Relaxed structures: MgCr2O4

One point defect at a time was put into MgCr2O4: Cr-on-Mg antisite; Mg-on-Cr antisite. The perfect cell has 28 atoms. Its lattice was held, and the atoms relaxed.

MgCr2O4 (Fd-3m), spin-polarized, not the ground state, relaxed in r2SCAN (VASP):
{"group": "Fd-3m", "origin": 2, "cell": {"a": 8.358}, "sites": [["Cr", "16c", 0, 0, 0], ["Mg", "8b", 0.125, 0.125, 0.625], ["O", "32e", 0.0112, 0.0112, 0.2388]]}

A neutral Cr-on-Mg antisite in MgCr2O4 (Fd-3m), 28-atom cell, spin-polarized, not the ground state, relaxed in r2SCAN (VASP):
{"group": "P-4m2", "cell": {"a": 5.91, "c": 8.358}, "sites": [["Cr", "1a", 0, 0, 0], ["Cr", "4j", 0, 0.2505, 0.6232], ["Cr", "4k", 0.2509, 0.5, 0.8738], ["Mg", "1c", 0.5, 0.5, 0.5], ["Mg", "2g", 0, 0.5, 0.2492], ["O", "4j", 0, 0.2273, 0.3851], ["O", "4j", 0, 0.2729, 0.8592], ["O", "4k", 0.2281, 0.5, 0.6351], ["O", "4k", 0.2718, 0.5, 0.113]]}

A neutral Cr-on-Mg antisite in MgCr2O4 (Fd-3m), 28-atom cell, spin-polarized, not the ground state, relaxed in PBE (Quantum ESPRESSO):
{"group": "P-4m2", "cell": {"a": 5.957, "c": 8.425}, "sites": [["Cr", "1a", 0, 0, 0], ["Cr", "4j", 0, 0.2502, 0.6238], ["Cr", "4k", 0.2504, 0.5, 0.8743], ["Mg", "1c", 0.5, 0.5, 0.5], ["Mg", "2g", 0, 0.5, 0.2488], ["O", "4j", 0, 0.2263, 0.3859], ["O", "4j", 0, 0.2722, 0.8599], ["O", "4k", 0.2267, 0.5, 0.6363], ["O", "4k", 0.2733, 0.5, 0.1125]]}

A neutral Mg-on-Cr antisite in MgCr2O4 (Fd-3m), 28-atom cell, spin-polarized, not the ground state, relaxed in r2SCAN (VASP):
{"group": "P2/m", "cell": {"a": 5.91, "b": 5.91, "c": 8.358, "beta": 90.0}, "sites": [["Cr", "1d", 0.5, 0, 0], ["Cr", "1f", 0, 0.5, 0.5], ["Cr", "1h", 0.5, 0.5, 0.5], ["Cr", "4o", 0.2487, 0.2488, 0.7517], ["Mg", "1a", 0, 0, 0], ["Mg", "2m", 0.2476, 0, 0.3769], ["Mg", "2n", 0.2552, 0.5, 0.1226], ["O", "2m", 0.029, 0, 0.7523], ["O", "2m", 0.4793, 0, 0.7608], ["O", "2n", 0.0209, 0.5, 0.7401], ["O", "2n", 0.4754, 0.5, 0.7376], ["O", "4o", 0.2504, 0.2736, 0.5122], ["O", "4o", 0.2606, 0.2308, 0.9855]]}

A neutral Mg-on-Cr antisite in MgCr2O4 (Fd-3m), 28-atom cell, spin-polarized, not the ground state, relaxed in PBE (Quantum ESPRESSO):
{"group": "P2/m", "cell": {"a": 5.957, "b": 5.957, "c": 8.425, "beta": 90.0}, "sites": [["Cr", "1d", 0.5, 0, 0], ["Cr", "1f", 0, 0.5, 0.5], ["Cr", "1h", 0.5, 0.5, 0.5], ["Cr", "4o", 0.2491, 0.2489, 0.7514], ["Mg", "1a", 0, 0, 0], ["Mg", "2m", 0.247, 0, 0.3772], ["Mg", "2n", 0.2558, 0.5, 0.1222], ["O", "2m", 0.031, 0, 0.7513], ["O", "2m", 0.4787, 0, 0.7611], ["O", "2n", 0.0222, 0.5, 0.7393], ["O", "2n", 0.4747, 0.5, 0.7366], ["O", "4o", 0.2504, 0.2752, 0.5124], ["O", "4o", 0.2616, 0.2307, 0.9843]]}
